Relaxed structures: RuGe

In RuGe, one Ru atom in 16 was replaced by Ti, Mn or Sn. All runs used one cell of 32 atoms, in which the atoms and the lattice relaxed.

Ti substituting for Ru in RuGe (P213), 1 in 16, relaxed in r2SCAN:
{"group": "R3", "cell": {"a": 13.712, "c": 8.468}, "sites": [["Ge", "3a", 0, 0, 0.8382], ["Ge", "9b", 0.0223, 0.6335, 0.3912], ["Ge", "9b", 0.026, 0.141, 0.3972], ["Ge", "9b", 0.0265, 0.2202, 0.7206], ["Ge", "9b", 0.1667, 0.8327, 0.1675], ["Ge", "9b", 0.1863, 0.4658, 0.7116], ["Ru", "9b", 0.044, 0.3391, 0.9532], ["Ru", "9b", 0.0442, 0.8416, 0.9597], ["Ru", "9b", 0.1263, 0.1256, 0.6253], ["Ru", "9b", 0.1629, 0.8287, 0.4595], ["Ru", "9b", 0.172, 0.7074, 0.9524], ["Ti", "3a", 0, 0, 0.1473]]}

Ti substituting for Ru in RuGe (P213), 1 in 16, relaxed in PBEsol:
{"group": "R3", "cell": {"a": 13.644, "c": 8.422}, "sites": [["Ge", "3a", 0, 0, 0.8393], ["Ge", "9b", 0.0218, 0.6337, 0.3907], ["Ge", "9b", 0.025, 0.1398, 0.396], ["Ge", "9b", 0.0268, 0.2199, 0.7202], ["Ge", "9b", 0.1665, 0.8327, 0.1688], ["Ge", "9b", 0.186, 0.4657, 0.7124], ["Ru", "9b", 0.0449, 0.8425, 0.9588], ["Ru", "9b", 0.0449, 0.3405, 0.9525], ["Ru", "9b", 0.1271, 0.1246, 0.6246], ["Ru", "9b", 0.1629, 0.8293, 0.4622], ["Ru", "9b", 0.1694, 0.7065, 0.9522], ["Ti", "3a", 0, 0, 0.1451]]}

Ti substituting for Ru in RuGe (P213), 1 in 16, relaxed in r2SCAN+rVV10:
{"group": "R3", "cell": {"a": 13.666, "c": 8.44}, "sites": [["Ge", "3a", 0, 0, 0.8385], ["Ge", "9b", 0.0221, 0.6336, 0.3911], ["Ge", "9b", 0.0255, 0.1406, 0.3969], ["Ge", "9b", 0.0267, 0.2201, 0.7205], ["Ge", "9b", 0.1666, 0.8327, 0.1681], ["Ge", "9b", 0.1861, 0.4656, 0.7117], ["Ru", "9b", 0.0444, 0.3398, 0.9528], ["Ru", "9b", 0.0446, 0.8421, 0.9593], ["Ru", "9b", 0.1266, 0.1252, 0.625], ["Ru", "9b", 0.1629, 0.8289, 0.4607], ["Ru", "9b", 0.171, 0.707, 0.9523], ["Ti", "3a", 0, 0, 0.1465]]}

Mn substituting for Ru in RuGe (P213), 1 in 16, spin-polarized, relaxed in r2SCAN:
{"group": "R3", "cell": {"a": 13.699, "c": 8.457}, "sites": [["Ge", "3a", 0, 0, 0.839], ["Ge", "9b", 0.001, 0.502, 0.8337], ["Ge", "9b", 0.0224, 0.6346, 0.3891], ["Ge", "9b", 0.0258, 0.1403, 0.3949], ["Ge", "9b", 0.0277, 0.2205, 0.7209], ["Ge", "9b", 0.1907, 0.47, 0.7152], ["Mn", "3a", 0, 0, 0.1503], ["Ru", "9b", 0.0423, 0.336, 0.956], ["Ru", "9b", 0.0437, 0.8406, 0.9545], ["Ru", "9b", 0.1261, 0.1249, 0.6245], ["Ru", "9b", 0.1647, 0.8304, 0.4586], ["Ru", "9b", 0.1693, 0.7077, 0.9562]]}

Mn substituting for Ru in RuGe (P213), 1 in 16, spin-polarized, relaxed in PBEsol (doubtful):
{"group": "R3", "cell": {"a": 13.632, "c": 8.372}, "sites": [["Ge", "3a", 0, 0, 0.8431], ["Ge", "9b", 0.0233, 0.6355, 0.3889], ["Ge", "9b", 0.0248, 0.137, 0.3902], ["Ge", "9b", 0.028, 0.2202, 0.7201], ["Ge", "9b", 0.1659, 0.8325, 0.1696], ["Ge", "9b", 0.1901, 0.4708, 0.718], ["Mn", "3a", 0, 0, 0.1354], ["Ru", "9b", 0.0004, 0.5019, 0.1296], ["Ru", "9b", 0.0435, 0.8399, 0.9563], ["Ru", "9b", 0.0437, 0.3377, 0.955], ["Ru", "9b", 0.1266, 0.1233, 0.6243], ["Ru", "9b", 0.1661, 0.7063, 0.9552]]}

Mn substituting for Ru in RuGe (P213), 1 in 16, spin-polarized, relaxed in r2SCAN+rVV10:
{"group": "R3", "cell": {"a": 13.653, "c": 8.428}, "sites": [["Ge", "3a", 0, 0, 0.8397], ["Ge", "9b", 0.0008, 0.5018, 0.8342], ["Ge", "9b", 0.0222, 0.6346, 0.389], ["Ge", "9b", 0.0255, 0.1401, 0.3946], ["Ge", "9b", 0.0279, 0.2204, 0.7207], ["Ge", "9b", 0.1904, 0.47, 0.7151], ["Mn", "3a", 0, 0, 0.1502], ["Ru", "9b", 0.0427, 0.3368, 0.9555], ["Ru", "9b", 0.0441, 0.8412, 0.9544], ["Ru", "9b", 0.1264, 0.1245, 0.6243], ["Ru", "9b", 0.1648, 0.8305, 0.4598], ["Ru", "9b", 0.1686, 0.7073, 0.9558]]}

Sn substituting for Ru in RuGe (P213), 1 in 16, spin-polarized, relaxed in r2SCAN:
{"group": "R3", "cell": {"a": 13.794, "c": 8.515}, "sites": [["Ge", "3a", 0, 0, 0.8305], ["Ge", "9b", 0.0016, 0.5036, 0.8307], ["Ge", "9b", 0.0223, 0.6355, 0.3883], ["Ge", "9b", 0.0245, 0.1469, 0.4054], ["Ge", "9b", 0.026, 0.2195, 0.7242], ["Ge", "9b", 0.1846, 0.4548, 0.7118], ["Ru", "9b", 0.0007, 0.8738, 0.6241], ["Ru", "9b", 0.0419, 0.8397, 0.9534], ["Ru", "9b", 0.0444, 0.3386, 0.9557], ["Ru", "9b", 0.1642, 0.8274, 0.4562], ["Ru", "9b", 0.1724, 0.7054, 0.9549], ["Sn", "3a", 0, 0, 0.155]]}

Sn substituting for Ru in RuGe (P213), 1 in 16, spin-polarized, relaxed in PBEsol (doubtful):
{"group": "R3", "cell": {"a": 13.704, "c": 8.484}, "sites": [["Ge", "3a", 0, 0, 0.8299], ["Ge", "9b", 0.0019, 0.5037, 0.8326], ["Ge", "9b", 0.0215, 0.6358, 0.3892], ["Ge", "9b", 0.0231, 0.1459, 0.4058], ["Ge", "9b", 0.0267, 0.2201, 0.7223], ["Ge", "9b", 0.1832, 0.4547, 0.7119], ["Ru", "9b", 0.0432, 0.8414, 0.9529], ["Ru", "9b", 0.048, 0.342, 0.9525], ["Ru", "9b", 0.128, 0.127, 0.6233], ["Ru", "9b", 0.165, 0.8284, 0.4597], ["Ru", "9b", 0.1694, 0.7037, 0.955], ["Sn", "3a", 0, 0, 0.1542]]}

Sn substituting for Ru in RuGe (P213), 1 in 16, spin-polarized, relaxed in r2SCAN+rVV10:
{"group": "R3", "cell": {"a": 13.741, "c": 8.486}, "sites": [["Ge", "3a", 0, 0, 0.8308], ["Ge", "9b", 0.0014, 0.5033, 0.8314], ["Ge", "9b", 0.0216, 0.635, 0.3886], ["Ge", "9b", 0.0243, 0.1469, 0.4053], ["Ge", "9b", 0.0263, 0.2195, 0.724], ["Ge", "9b", 0.1843, 0.4556, 0.7112], ["Ru", "9b", 0.043, 0.8412, 0.9533], ["Ru", "9b", 0.0449, 0.3399, 0.955], ["Ru", "9b", 0.1267, 0.1266, 0.6237], ["Ru", "9b", 0.1641, 0.8271, 0.4578], ["Ru", "9b", 0.1714, 0.7049, 0.9543], ["Sn", "3a", 0, 0, 0.1554]]}
